Relaxed structures from a DFT study of Co on Mo's site in MoS2 (R3m)

They can include metastable forms and reference structures, such as a clean host or a free molecule. Learned potentials proposed many of the starting structures, and made any amorphous part.

A periodic cell (CoMo31S64, charge -1, atomic moments summing to 3.7 μB), relaxed in r2SCAN+rVV10:
96
Lattice="-12.7017 0 0 -6.3508 -11 0 -6.3508 -3.6667 12.3898" pbc="T T T"
Co -18.931 -10.963 0.002
Mo -15.845 -10.99 0.001
Mo -11.108 -8.255 0.001
Mo -17.441 -8.22 0.002
Mo -14.284 -8.246 0.001
Mo -7.945 -8.229 0
Mo -12.703 -5.499 0.001
Mo -9.523 -5.495 0
Mo -6.355 -5.499 0
Mo -3.188 -5.499 0
Mo -11.107 -2.773 0.001
Mo -4.775 -2.756 0
Mo -1.615 -2.776 0.002
Mo -7.946 -2.749 0
Mo -6.358 -0.01 0
Mo -3.203 -0.018 0.001
S -9.516 -9.179 1.549
S -6.34 -9.212 1.505
S -11.17 -0.879 1.492
S -1.579 -0.919 1.524
S -15.869 -9.161 1.554
S -12.697 -9.17 1.552
S -14.291 -6.413 1.553
S -11.112 -6.418 1.552
S -7.937 -6.414 1.56
S -4.769 -6.411 1.563
S -12.709 -3.662 1.552
S -9.526 -3.663 1.562
S -6.36 -3.669 1.554
S -3.193 -3.673 1.561
S -7.94 -0.922 1.564
S -4.777 -0.927 1.559
S -19.056 -11.001 4.64
S -15.881 -11.002 4.638
S -12.704 -11.002 4.64
S -9.529 -11.002 4.638
S -17.469 -8.251 4.639
S -14.292 -8.251 4.639
S -11.116 -8.252 4.639
S -7.94 -8.251 4.638
S -15.88 -5.501 4.641
S -12.705 -5.5 4.64
S -9.528 -5.5 4.64
S -6.354 -5.5 4.641
S -14.293 -2.751 4.638
S -7.941 -2.751 4.642
S -4.766 -2.751 4.641
S -11.116 -2.749 4.639
Mo -17.469 -10.084 6.194
Mo -14.293 -10.084 6.193
Mo -11.117 -10.084 6.194
Mo -7.943 -10.084 6.193
Mo -15.881 -7.334 6.195
Mo -12.705 -7.334 6.193
Mo -9.53 -7.333 6.193
Mo -6.354 -7.334 6.194
Mo -14.293 -4.584 6.195
Mo -11.117 -4.584 6.193
Mo -7.942 -4.584 6.196
Mo -4.767 -4.584 6.195
Mo -12.706 -1.834 6.193
Mo -9.529 -1.834 6.195
Mo -6.354 -1.834 6.195
Mo -3.178 -1.833 6.193
S -19.056 -11.001 7.748
S -15.88 -11.001 7.749
S -9.529 -11.001 7.749
S -17.468 -8.251 7.75
S -14.292 -8.251 7.749
S -11.117 -8.251 7.749
S -7.942 -8.251 7.749
S -12.704 -5.501 7.749
S -14.292 -2.75 7.749
S -11.117 -2.751 7.749
S -4.765 -2.75 7.75
S -12.705 -11.002 7.752
S -15.882 -5.5 7.752
S -9.529 -5.501 7.752
S -6.355 -5.501 7.751
S -7.941 -2.752 7.752
S -22.22 -12.827 10.839
S -19.047 -12.836 10.84
S -15.866 -12.847 10.843
S -20.641 -10.08 10.839
S -17.462 -10.085 10.84
S -14.288 -10.081 10.832
S -11.119 -10.079 10.829
S -19.059 -7.328 10.841
S -15.878 -7.329 10.829
S -12.711 -7.335 10.836
S -9.542 -7.339 10.831
S -14.291 -4.588 10.828
S -11.126 -4.593 10.832
S -12.692 -12.878 10.889
S -7.926 -4.583 10.874
S -17.522 -4.544 10.905

A periodic cell (CoMo31S64, charge +1), relaxed in r2SCAN+rVV10:
96
Lattice="-12.7017 0 0 -6.3508 -11 0 -6.3508 -3.6667 12.3898" pbc="T T T"
S -11.278 -0.869 1.433
S -1.425 -0.869 1.434
S -6.35 -9.126 1.523
S -6.351 -3.653 1.55
S -15.897 -9.184 1.551
S -12.701 -9.184 1.55
S -9.505 -9.185 1.552
S -14.298 -6.448 1.553
S -11.105 -6.447 1.553
S -7.94 -6.392 1.557
S -4.761 -6.392 1.556
S -12.703 -3.737 1.571
S -9.542 -3.667 1.564
S -3.161 -3.668 1.564
S -7.962 -0.925 1.551
S -4.74 -0.926 1.552
S -19.052 -10.998 4.644
S -15.88 -11.002 4.638
S -12.702 -11.001 4.64
S -9.523 -11.002 4.638
S -17.466 -8.249 4.641
S -14.29 -8.25 4.642
S -11.113 -8.25 4.642
S -7.938 -8.249 4.641
S -15.877 -5.499 4.642
S -12.702 -5.5 4.642
S -9.526 -5.499 4.642
S -6.351 -5.5 4.64
S -14.289 -2.746 4.64
S -11.114 -2.746 4.639
S -7.939 -2.749 4.64
S -4.763 -2.749 4.641
Mo -19.052 -12.832 6.196
Mo -17.465 -10.083 6.195
Mo -14.29 -10.085 6.193
Mo -11.113 -10.085 6.193
Mo -7.938 -10.083 6.195
Mo -15.877 -7.332 6.196
Mo -12.701 -7.333 6.195
Mo -9.526 -7.332 6.196
Mo -6.351 -7.332 6.195
Mo -14.29 -4.581 6.194
Mo -11.114 -4.581 6.194
Mo -7.938 -4.582 6.193
Mo -4.763 -4.582 6.194
Mo -9.526 -1.833 6.194
Mo -6.351 -1.834 6.195
Mo -3.175 -1.834 6.195
S -15.877 -11 7.748
S -9.527 -11 7.748
S -17.465 -8.25 7.749
S -14.29 -8.251 7.748
S -11.114 -8.251 7.748
S -7.939 -8.25 7.749
S -12.702 -5.498 7.748
S -6.351 -5.5 7.748
S -7.939 -2.75 7.748
S -4.763 -2.75 7.749
S -14.29 -2.749 7.75
S -11.114 -2.749 7.75
S -19.052 -10.998 7.75
S -12.702 -11.001 7.75
S -15.88 -5.496 7.752
S -9.524 -5.496 7.752
S -22.248 -12.851 10.832
S -19.052 -12.85 10.834
S -15.856 -12.852 10.832
S -20.649 -10.114 10.832
S -17.456 -10.114 10.832
S -14.291 -10.058 10.828
S -11.112 -10.058 10.828
S -19.054 -7.403 10.815
S -15.894 -7.333 10.822
S -12.702 -7.319 10.835
S -9.511 -7.334 10.822
S -14.313 -4.591 10.834
S -11.091 -4.592 10.834
S -12.701 -12.794 10.861
S -17.628 -4.536 10.954
S -7.776 -4.536 10.954
Co -12.701 -14.429 12.388
Mo -20.65 -11.942 12.387
Mo -17.453 -11.942 12.387
Mo -14.281 -11.877 12.386
Mo -11.121 -11.877 12.386
Mo -22.223 -9.166 12.387
Mo -19.052 -9.212 12.387
Mo -15.88 -9.167 12.387
Mo -12.701 -9.15 12.387
Mo -20.596 -6.506 12.388
Mo -17.51 -6.507 12.388
Mo -14.307 -6.418 12.387
Mo -11.097 -6.418 12.387
Mo -15.896 -3.683 12.387
Mo -12.701 -3.679 12.387
Mo -9.508 -3.684 12.387

A periodic cell (CoMo31S64, charge -3), relaxed in r2SCAN+rVV10:
96
Lattice="-12.7017 0 0 -6.3508 -11 0 -6.3508 -3.6667 12.3898" pbc="T T T"
Mo -11.124 -8.257 0.022
Mo -12.713 -5.504 0.021
Mo -9.504 -5.486 0.003
Mo -3.191 -5.49 0.014
Mo -4.759 -2.747 0.045
Mo -6.35 -0.018 0.014
Mo -9.545 -10.983 0.132
Mo -14.285 -2.775 0.132
S -6.382 -9.289 1.36
S -11.238 -0.881 1.358
S -15.916 -9.189 1.497
S -12.727 -9.172 1.56
S -9.529 -9.128 1.594
S -14.307 -6.436 1.56
S -11.108 -6.412 1.561
S -7.929 -6.405 1.566
S -4.783 -6.432 1.55
S -12.67 -3.687 1.594
S -9.513 -3.662 1.566
S -6.366 -3.675 1.56
S -3.207 -3.7 1.615
S -7.962 -0.925 1.551
S -4.808 -0.926 1.615
S -1.719 -0.992 1.784
S -19.064 -11.006 4.628
S -15.893 -11.008 4.634
S -12.714 -11.005 4.64
S -9.539 -11.005 4.634
S -17.48 -8.259 4.634
S -14.302 -8.257 4.637
S -11.124 -8.255 4.636
S -7.945 -8.256 4.634
S -15.888 -5.507 4.64
S -12.711 -5.506 4.636
S -9.533 -5.503 4.632
S -6.359 -5.505 4.638
S -14.301 -2.758 4.634
S -11.122 -2.752 4.634
S -7.947 -2.754 4.638
S -4.774 -2.756 4.638
Mo -17.479 -10.091 6.193
Mo -14.305 -10.089 6.193
Mo -11.126 -10.086 6.195
Mo -7.947 -10.091 6.188
Mo -15.89 -7.343 6.193
Mo -12.712 -7.339 6.193
Mo -9.534 -7.334 6.189
Mo -6.36 -7.339 6.194
Mo -14.298 -4.591 6.195
Mo -11.12 -4.589 6.19
Mo -7.947 -4.588 6.192
Mo -4.774 -4.59 6.197
Mo -12.713 -1.837 6.188
Mo -9.536 -1.839 6.194
Mo -6.361 -1.839 6.197
Mo -3.185 -1.838 6.189
S -19.066 -11.007 7.749
S -12.713 -11.003 7.749
S -9.537 -11.005 7.747
S -14.299 -8.255 7.749
S -11.12 -8.25 7.748
S -7.951 -8.256 7.747
S -15.886 -5.508 7.749
S -12.706 -5.505 7.749
S -14.299 -2.756 7.747
S -11.126 -2.756 7.747
S -15.89 -11.007 7.752
S -17.478 -8.257 7.752
S -9.531 -5.502 7.753
S -6.364 -5.504 7.755
S -7.949 -2.759 7.755
S -4.772 -2.755 7.752
S -22.219 -12.828 10.806
S -19.048 -12.844 10.849
S -12.707 -12.75 10.769
S -20.648 -10.074 10.849
S -14.296 -10.055 10.811
S -11.107 -10.023 10.806
S -15.857 -7.352 10.81
S -12.678 -7.319 10.849
S -17.398 -4.628 10.769
S -14.234 -4.606 10.807
S -15.893 -12.878 10.879
S -17.469 -10.085 10.859
S -19.099 -7.324 10.879
S -9.49 -7.281 10.895
S -11.05 -4.577 10.895
S -7.664 -4.424 11.212
Co -24.882 -14.365 12.138
Mo -11.132 -11.858 12.327
Mo -15.836 -3.711 12.327
Mo -20.649 -11.922 12.38
Mo -14.358 -11.856 12.373
Mo -12.703 -9.162 12.383
Mo -17.448 -6.505 12.373
Mo -14.286 -6.419 12.383

A periodic cell (CoMo31S64, charge -2, atomic moments summing to 4.5 μB), relaxed in r2SCAN+rVV10:
96
Lattice="-12.7017 0 0 -6.3508 -11 0 -6.3508 -3.6667 12.3898" pbc="T T T"
Co -19.046 -10.993 0.003
Mo -14.292 -8.249 0.002
Mo -11.112 -8.249 0.002
Mo -7.94 -8.223 0.003
Mo -4.761 -8.222 0.003
Mo -12.702 -5.496 0.002
Mo -9.513 -5.49 0.001
Mo -6.351 -5.49 0
Mo -3.189 -5.491 0.001
Mo -11.092 -2.763 0.002
Mo -7.934 -2.751 0
Mo -4.77 -2.752 0.001
Mo -1.611 -2.764 0.003
Mo -9.503 -0.01 0.003
Mo -6.352 -0.01 0.002
Mo -3.201 -0.011 0.004
S -15.886 -9.171 1.548
S -9.517 -9.172 1.549
S -6.351 -9.161 1.541
S -12.702 -3.653 1.548
S -11.111 -0.918 1.541
S -1.584 -0.914 1.539
S -12.702 -9.168 1.552
S -14.293 -6.413 1.551
S -11.111 -6.413 1.551
S -7.936 -6.406 1.56
S -4.766 -6.406 1.56
S -9.517 -3.668 1.56
S -6.352 -3.666 1.557
S -3.185 -3.668 1.561
S -7.932 -0.923 1.56
S -4.771 -0.922 1.561
S -19.052 -10.998 4.635
S -15.877 -11 4.636
S -12.701 -10.999 4.638
S -9.525 -11 4.636
S -17.465 -8.248 4.636
S -14.289 -8.249 4.637
S -11.112 -8.249 4.637
S -7.937 -8.248 4.636
S -15.877 -5.498 4.637
S -12.701 -5.498 4.638
S -9.525 -5.498 4.638
S -6.35 -5.498 4.64
S -14.289 -2.748 4.636
S -11.113 -2.748 4.637
S -7.938 -2.749 4.64
S -4.763 -2.749 4.64
Mo -15.877 -12.831 6.193
Mo -12.702 -12.831 6.194
Mo -17.465 -10.082 6.192
Mo -14.29 -10.082 6.193
Mo -11.114 -10.082 6.193
Mo -7.939 -10.082 6.191
Mo -15.877 -7.33 6.193
Mo -12.701 -7.332 6.192
Mo -9.526 -7.331 6.194
Mo -6.351 -7.332 6.193
Mo -14.291 -4.582 6.193
Mo -11.113 -4.582 6.193
Mo -7.94 -4.582 6.195
Mo -4.763 -4.582 6.195
Mo -12.702 -1.831 6.191
Mo -3.176 -1.832 6.193
S -19.052 -10.998 7.748
S -15.877 -10.999 7.75
S -9.526 -10.999 7.75
S -17.465 -8.248 7.75
S -14.289 -8.248 7.749
S -11.114 -8.249 7.749
S -7.938 -8.249 7.75
S -12.701 -5.499 7.749
S -14.289 -2.748 7.749
S -11.114 -2.748 7.75
S -12.701 -10.999 7.751
S -15.878 -5.498 7.752
S -9.525 -5.498 7.752
S -6.351 -5.498 7.753
S -7.938 -2.749 7.753
S -4.764 -2.749 7.752
S -22.237 -12.838 10.847
S -19.052 -12.835 10.842
S -15.867 -12.839 10.848
S -20.643 -10.08 10.842
S -17.462 -10.08 10.843
S -14.286 -10.075 10.834
S -11.116 -10.075 10.833
S -19.053 -7.32 10.847
S -15.868 -7.333 10.832
S -12.701 -7.332 10.835
S -9.534 -7.333 10.833
S -14.283 -4.587 10.833
S -11.12 -4.587 10.834
S -12.702 -12.831 10.858
S -17.465 -4.582 10.858
S -7.935 -4.58 10.86

A periodic cell (CoMo31S64, atomic moments summing to 2.7 μB), relaxed in r2SCAN+rVV10:
96
Lattice="-12.7017 0 0 -6.3508 -11 0 -6.3508 -3.6667 12.3898" pbc="T T T"
Mo -9.537 -10.99 0.031
Mo -11.117 -8.251 0.004
Mo -12.703 -5.502 0.004
Mo -3.175 -5.498 0
Mo -14.286 -2.764 0.031
Mo -4.757 -2.746 0.006
Mo -6.35 0 -0.001
S -15.893 -9.176 1.535
S -6.355 -9.218 1.478
S -11.163 -0.893 1.476
S -12.711 -9.167 1.555
S -9.527 -9.158 1.567
S -14.294 -6.425 1.555
S -11.112 -6.416 1.557
S -7.934 -6.406 1.56
S -4.769 -6.417 1.551
S -12.695 -3.672 1.566
S -9.515 -3.667 1.56
S -6.35 -3.666 1.552
S -3.182 -3.673 1.568
S -7.942 -0.921 1.551
S -4.772 -0.92 1.568
S -1.577 -0.91 1.568
S -19.048 -10.998 4.641
S -15.875 -11 4.639
S -12.7 -10.999 4.641
S -9.523 -10.999 4.638
S -17.463 -8.25 4.639
S -14.288 -8.25 4.641
S -11.111 -8.249 4.641
S -7.933 -8.249 4.639
S -15.875 -5.499 4.641
S -12.698 -5.499 4.64
S -9.522 -5.498 4.639
S -6.347 -5.499 4.64
S -14.286 -2.748 4.638
S -11.109 -2.746 4.639
S -7.935 -2.748 4.64
S -4.761 -2.749 4.639
Mo -20.637 -10.083 6.193
Mo -17.462 -10.082 6.195
Mo -14.287 -10.083 6.196
Mo -11.111 -10.083 6.194
Mo -19.049 -7.332 6.195
Mo -15.875 -7.333 6.196
Mo -12.698 -7.332 6.194
Mo -9.522 -7.331 6.193
Mo -17.462 -4.582 6.195
Mo -14.286 -4.582 6.194
Mo -11.109 -4.582 6.193
Mo -7.935 -4.582 6.194
Mo -15.874 -1.832 6.192
Mo -12.699 -1.832 6.193
Mo -9.522 -1.833 6.195
Mo -6.348 -1.833 6.195
S -19.05 -10.999 7.749
S -9.523 -11 7.748
S -14.286 -8.249 7.749
S -11.109 -8.248 7.748
S -7.936 -8.249 7.748
S -12.697 -5.498 7.748
S -14.287 -2.748 7.748
S -11.111 -2.749 7.748
S -4.759 -2.748 7.748
S -15.875 -11 7.75
S -12.698 -11.001 7.751
S -17.463 -8.249 7.75
S -15.875 -5.497 7.751
S -9.521 -5.498 7.751
S -6.349 -5.499 7.75
S -7.936 -2.75 7.75
S -22.231 -12.835 10.822
S -19.051 -12.834 10.834
S -15.879 -12.843 10.845
S -20.64 -10.082 10.835
S -17.466 -10.084 10.839
S -14.29 -10.072 10.824
S -11.113 -10.065 10.824
S -19.063 -7.331 10.845
S -15.868 -7.339 10.824
S -12.692 -7.327 10.835
S -9.513 -7.316 10.845
S -14.273 -4.592 10.823
S -11.093 -4.581 10.844
S -12.703 -12.85 10.867
S -17.481 -4.575 10.866
S -7.832 -4.521 10.946
Co -25.182 -14.542 12.327
Mo -20.644 -11.919 12.383
Mo -14.316 -11.887 12.387
Mo -11.123 -11.892 12.37
Mo -15.873 -9.164 12.388
Mo -12.701 -9.163 12.385
Mo -17.453 -6.454 12.386
Mo -14.286 -6.418 12.385
Mo -15.861 -3.688 12.37

A periodic cell (CoMo31S64, charge +2, atomic moments summing to 0.9 μB), relaxed in r2SCAN+rVV10:
96
Lattice="-12.7017 0 0 -6.3508 -11 0 -6.3508 -3.6667 12.3898" pbc="T T T"
S -6.35 -9.18 1.508
S -11.231 -0.867 1.457
S -1.47 -0.867 1.458
S -15.887 -9.174 1.552
S -12.702 -9.172 1.554
S -9.515 -9.174 1.554
S -14.291 -6.433 1.556
S -11.112 -6.433 1.556
S -7.939 -6.404 1.557
S -4.763 -6.404 1.556
S -12.702 -3.697 1.56
S -9.531 -3.665 1.562
S -6.351 -3.657 1.55
S -3.172 -3.666 1.562
S -7.95 -0.919 1.555
S -4.752 -0.92 1.555
S -19.053 -10.998 4.648
S -15.879 -11.001 4.641
S -12.702 -10.999 4.643
S -9.524 -11.001 4.642
S -17.467 -8.248 4.643
S -14.29 -8.249 4.645
S -11.113 -8.249 4.645
S -7.937 -8.248 4.643
S -15.877 -5.498 4.644
S -12.702 -5.498 4.645
S -9.526 -5.498 4.644
S -6.351 -5.499 4.642
S -14.289 -2.745 4.642
S -11.114 -2.745 4.642
S -7.939 -2.748 4.642
S -4.763 -2.747 4.642
Mo -19.052 -12.831 6.198
Mo -15.877 -12.832 6.196
Mo -12.702 -12.832 6.195
Mo -9.526 -12.832 6.196
Mo -17.465 -10.082 6.197
Mo -14.29 -10.084 6.196
Mo -11.114 -10.084 6.196
Mo -7.938 -10.082 6.197
Mo -15.877 -7.331 6.197
Mo -12.701 -7.332 6.197
Mo -9.525 -7.331 6.197
Mo -6.351 -7.331 6.196
Mo -14.29 -4.581 6.197
Mo -11.113 -4.581 6.197
Mo -7.938 -4.581 6.195
Mo -4.764 -4.581 6.195
S -15.877 -10.999 7.749
S -9.526 -10.999 7.75
S -17.465 -8.248 7.75
S -14.29 -8.249 7.749
S -11.113 -8.25 7.749
S -12.702 -5.497 7.749
S -6.351 -5.498 7.748
S -7.939 -2.748 7.748
S -4.763 -2.748 7.748
S -19.052 -10.998 7.751
S -12.702 -11.001 7.752
S -7.938 -8.248 7.75
S -15.88 -5.496 7.753
S -9.523 -5.496 7.753
S -14.29 -2.748 7.75
S -11.113 -2.748 7.75
S -22.238 -12.84 10.83
S -19.052 -12.839 10.83
S -15.866 -12.841 10.831
S -20.642 -10.099 10.829
S -17.462 -10.1 10.829
S -14.289 -10.069 10.83
S -11.114 -10.069 10.83
S -19.053 -7.364 10.824
S -15.881 -7.333 10.824
S -12.702 -7.324 10.835
S -9.523 -7.333 10.824
S -14.3 -4.586 10.83
S -11.103 -4.587 10.83
S -12.702 -12.846 10.877
S -17.582 -4.534 10.927
S -7.823 -4.534 10.929
Co -12.701 -14.528 12.386
Mo -20.644 -11.929 12.387
Mo -17.459 -11.929 12.387
Mo -14.288 -11.889 12.387
Mo -11.115 -11.89 12.386
Mo -22.22 -9.169 12.387
Mo -19.052 -9.188 12.386
Mo -15.885 -9.169 12.387
Mo -12.701 -9.158 12.388
Mo -20.631 -6.468 12.387
Mo -17.475 -6.468 12.386
Mo -14.301 -6.413 12.387
Mo -11.104 -6.414 12.387
Mo -15.876 -3.673 12.385
Mo -12.702 -3.668 12.387
Mo -9.528 -3.674 12.387

A periodic cell (CoMo15S32, charge +1), relaxed in r2SCAN+rVV10:
48
Lattice="6.3508 -3.6667 -6.1949 0 7.3333 -6.1949 6.3508 3.6667 6.1949" pbc="T T T"
S 6.359 3.667 -7.776
S 4.785 0.895 -7.707
S 7.934 0.892 -7.706
S 6.361 -1.937 -7.548
Mo 6.359 1.869 -6.179
Mo 4.769 4.593 -6.232
Mo 7.952 4.593 -6.235
Mo 3.169 7.32 -6.214
Mo 4.8 -0.886 -6.076
Mo 7.919 -0.888 -6.076
S 1.469 6.476 -4.813
S 11.248 6.473 -4.815
S 3.163 3.699 -4.681
S 6.361 3.713 -4.658
S 9.559 3.699 -4.686
S 4.766 6.414 -4.669
S 7.959 6.412 -4.671
S 4.751 1.006 -4.612
S 7.968 1.005 -4.612
S 6.357 -1.547 -4.412
S 4.77 -0.899 -1.585
S 7.951 -0.9 -1.587
S 6.36 1.849 -1.561
S 4.761 4.554 -1.567
S 7.96 4.556 -1.567
S 3.162 7.308 -1.608
S 6.363 7.278 -1.625
S 9.556 7.311 -1.604
S 3.124 1.855 -1.515
S 9.599 1.855 -1.518
Co 6.364 10.745 -0.267
Mo 4.777 8.236 -0.086
Mo 7.945 8.236 -0.08
Mo 6.362 0.016 -0.027
Mo 9.554 -0.012 -0.024
Mo 4.763 2.743 0.011
Mo 7.958 2.743 0.009
Mo 3.198 5.511 -0.011
Mo 6.361 5.48 -0.034
Mo 9.522 5.512 -0.01
S 4.783 4.586 1.55
S 7.938 4.584 1.549
S 6.36 7.338 1.492
S 3.183 1.814 1.592
S 6.363 1.822 1.555
S 9.539 1.813 1.587
S 4.781 2.724 4.567
S 7.947 2.722 4.569

A periodic cell (CoMo31S64, charge +1), relaxed in r2SCAN+rVV10:
96
Lattice="-12.7017 0 0 -6.3508 -11 0 -6.3508 -3.6667 12.3898" pbc="T T T"
Mo -12.701 -10.975 -0.001
Mo -14.306 -8.256 0.023
Mo -11.102 -8.255 0.023
Mo -15.865 -5.487 0.004
Mo -9.541 -5.486 0.007
Mo -6.351 -5.466 0.034
Mo -7.904 -8.219 0.133
Mo -4.793 -8.213 0.132
S -1.464 -0.85 1.403
S -11.238 -0.85 1.401
S -12.702 -3.653 1.514
S -9.551 -3.633 1.541
S -3.151 -3.632 1.542
S -7.949 -0.915 1.547
S -4.751 -0.914 1.546
S -15.886 -9.188 1.603
S -12.703 -9.167 1.576
S -9.519 -9.186 1.601
S -14.285 -6.412 1.564
S -11.122 -6.413 1.565
S -7.962 -6.332 1.595
S -4.741 -6.333 1.598
S -6.35 -3.626 1.565
S -6.352 -8.893 1.804
S -19.053 -10.992 4.644
S -15.878 -10.997 4.64
S -12.702 -10.996 4.642
S -9.525 -10.996 4.641
S -17.458 -8.236 4.643
S -14.288 -8.241 4.644
S -11.115 -8.24 4.645
S -7.946 -8.236 4.644
S -15.874 -5.489 4.644
S -12.701 -5.489 4.646
S -9.529 -5.49 4.646
S -6.351 -5.491 4.64
S -14.288 -2.737 4.645
S -11.114 -2.737 4.645
S -7.94 -2.744 4.643
S -4.761 -2.743 4.643
Mo -19.053 -12.821 6.199
Mo -15.877 -12.824 6.197
Mo -12.702 -12.827 6.192
Mo -9.528 -12.824 6.197
Mo -17.464 -10.073 6.192
Mo -14.29 -10.075 6.192
Mo -11.115 -10.075 6.192
Mo -7.94 -10.073 6.193
Mo -15.876 -7.323 6.198
Mo -12.703 -7.325 6.198
Mo -9.529 -7.324 6.2
Mo -6.352 -7.327 6.19
Mo -14.29 -4.573 6.197
Mo -11.115 -4.573 6.198
Mo -7.938 -4.577 6.196
Mo -4.764 -4.577 6.195
S -19.053 -10.986 7.747
S -15.878 -10.99 7.747
S -12.702 -10.997 7.747
S -9.526 -10.99 7.747
S -17.465 -8.242 7.747
S -7.938 -8.242 7.748
S -6.351 -5.497 7.747
S -7.937 -2.742 7.748
S -4.765 -2.743 7.748
S -14.289 -8.246 7.75
S -11.116 -8.246 7.751
S -15.876 -5.491 7.751
S -12.702 -5.491 7.752
S -9.527 -5.49 7.752
S -14.29 -2.739 7.752
S -11.114 -2.739 7.752
S -19.053 -12.817 10.846
S -20.651 -10.107 10.839
S -17.456 -10.105 10.84
S -19.05 -7.378 10.789
S -15.854 -7.35 10.811
S -9.548 -7.351 10.81
S -12.702 -7.331 10.834
S -17.464 -4.615 10.773
S -14.287 -4.571 10.833
S -11.115 -4.571 10.834
S -7.936 -4.615 10.771
S -22.288 -12.82 10.889
S -15.816 -12.818 10.89
S -14.274 -10.107 10.896
S -11.132 -10.106 10.89
S -12.698 -12.946 11.051
Co -19.052 -3.94 12.131
Mo -17.464 -6.43 12.33
Mo -7.941 -6.432 12.328
Mo -19.055 -9.176 12.38
Mo -14.292 -6.406 12.382
Mo -11.111 -6.407 12.383
Mo -15.894 -3.682 12.387
Mo -9.507 -3.683 12.385

A periodic cell (CoMo15S32, charge +2, net moment 1 μB), relaxed in HSE06:
48
Lattice="6.3508 -3.6667 -6.1949 0 7.3333 -6.1949 6.3508 3.6667 6.1949" pbc="T T T"
S 6.352 -1.826 -7.689
S 4.762 0.94 -7.735
S 7.941 0.94 -7.735
S 6.351 3.68 -7.728
S 4.756 6.41 -7.743
S 7.947 6.41 -7.744
Co 6.353 -3.509 -6.199
Mo 4.772 -0.884 -6.199
Mo 7.933 -0.884 -6.2
Mo 6.352 1.848 -6.195
Mo 4.753 4.588 -6.196
Mo 7.952 4.588 -6.197
Mo 3.183 7.314 -6.199
Mo 6.353 7.328 -6.2
Mo 9.522 7.314 -6.201
S 1.464 6.466 -4.762
S 11.239 6.466 -4.762
S 6.352 -1.827 -4.71
S 4.761 0.935 -4.658
S 7.944 0.935 -4.659
S 6.352 3.681 -4.66
S 4.755 6.412 -4.653
S 7.949 6.412 -4.654
S 3.174 3.666 -4.649
S 9.531 3.666 -4.65
S 3.176 7.332 -1.551
S 9.527 7.331 -1.551
S 3.16 1.82 -1.541
S 6.352 1.825 -1.543
S 9.544 1.821 -1.541
S 4.76 4.564 -1.543
S 7.944 4.564 -1.542
S 6.352 7.298 -1.544
S 4.888 10.131 -1.441
S 7.816 10.131 -1.44
Mo 4.756 2.732 -0.006
Mo 7.949 2.732 -0.006
Mo 3.186 5.5 -0.003
Mo 6.353 5.471 -0.005
Mo 9.519 5.5 -0.003
Mo 4.767 8.196 -0.005
Mo 7.938 8.196 -0.004
S 3.163 1.822 1.533
S 6.353 1.825 1.531
S 9.542 1.821 1.533
S 4.762 4.562 1.533
S 7.942 4.562 1.533
S 6.352 7.296 1.536

A periodic cell (CoMo15S32, charge +1), relaxed in HSE06:
48
Lattice="6.3508 -3.6667 -6.1949 0 7.3333 -6.1949 6.3508 3.6667 6.1949" pbc="T T T"
S 6.352 -1.781 -7.706
S 4.761 0.952 -7.736
S 7.942 0.953 -7.736
S 6.351 3.689 -7.723
S 4.743 6.409 -7.737
S 7.96 6.409 -7.737
Co 6.353 -3.425 -6.199
Mo 4.776 -0.873 -6.203
Mo 7.929 -0.873 -6.203
Mo 6.352 1.855 -6.196
Mo 4.74 4.59 -6.197
Mo 7.964 4.59 -6.197
Mo 3.164 7.311 -6.198
Mo 6.353 7.325 -6.199
Mo 9.541 7.31 -6.199
S 1.416 6.468 -4.783
S 11.288 6.467 -4.783
S 6.352 -1.779 -4.7
S 4.762 0.946 -4.66
S 7.943 0.946 -4.661
S 6.353 3.689 -4.667
S 4.743 6.41 -4.659
S 7.962 6.41 -4.659
S 3.159 3.667 -4.648
S 9.546 3.668 -4.649
S 3.193 7.333 -1.552
S 6.352 7.256 -1.556
S 9.511 7.333 -1.552
S 3.153 1.813 -1.542
S 6.352 1.82 -1.539
S 9.551 1.813 -1.541
S 4.755 4.553 -1.539
S 7.949 4.553 -1.539
S 4.936 10.132 -1.417
S 7.769 10.132 -1.417
Mo 4.751 2.723 -0.006
Mo 7.954 2.723 -0.005
Mo 6.352 5.449 -0.002
Mo 3.183 5.506 -0.003
Mo 9.522 5.505 -0.003
Mo 4.814 8.159 -0.004
Mo 7.891 8.16 -0.003
S 3.154 1.817 1.532
S 6.352 1.82 1.528
S 9.551 1.816 1.532
S 4.753 4.549 1.532
S 7.951 4.549 1.533
S 6.352 7.256 1.551

A periodic cell (CoMo15S32, net moment 3 μB), relaxed in HSE06:
48
Lattice="6.3508 -3.6667 -6.1949 0 7.3333 -6.1949 6.3508 3.6667 6.1949" pbc="T T T"
S 6.352 -1.814 -7.697
S 4.774 0.945 -7.744
S 7.95 0.948 -7.741
S 3.204 3.663 -7.746
S 6.366 3.677 -7.733
S 9.531 3.676 -7.729
S 1.589 6.413 -7.694
S 4.791 6.414 -7.746
S 7.952 6.416 -7.731
S 11.173 6.452 -7.658
Mo 4.757 -0.861 -6.197
Mo 3.193 1.844 -6.197
Mo 6.36 1.848 -6.199
Mo 1.635 4.546 -6.198
Mo 4.779 4.586 -6.2
Mo 7.945 4.588 -6.192
Mo 11.1 4.568 -6.174
Mo 3.222 7.322 -6.212
Mo 9.501 7.33 -6.173
S 6.356 -1.841 -4.724
S 7.949 0.933 -4.661
S 6.36 3.674 -4.659
S 1.571 6.43 -4.732
S 4.777 6.417 -4.658
S 11.101 6.408 -4.653
S 4.779 0.945 -4.65
S 3.206 3.668 -4.649
S 9.516 3.657 -4.647
S 7.928 6.413 -4.646
S 3.183 1.843 -1.547
S 6.366 1.838 -1.537
S 9.54 1.829 -1.521
S 4.778 4.59 -1.537
S 7.949 4.589 -1.532
S 6.348 7.348 -1.521
Mo 6.358 0.004 -0.003
Co 0.22 0.118 -0.036
Mo 1.6 2.79 -0.014
Mo 4.774 2.752 -0.006
Mo 7.948 2.756 0.004
Mo 3.188 5.506 -0.002
Mo 6.362 5.502 0.004
S 3.177 1.836 1.521
S 6.356 1.837 1.535
S 9.541 1.842 1.541
S 4.773 4.581 1.536
S 7.952 4.59 1.537
S 6.36 7.342 1.538
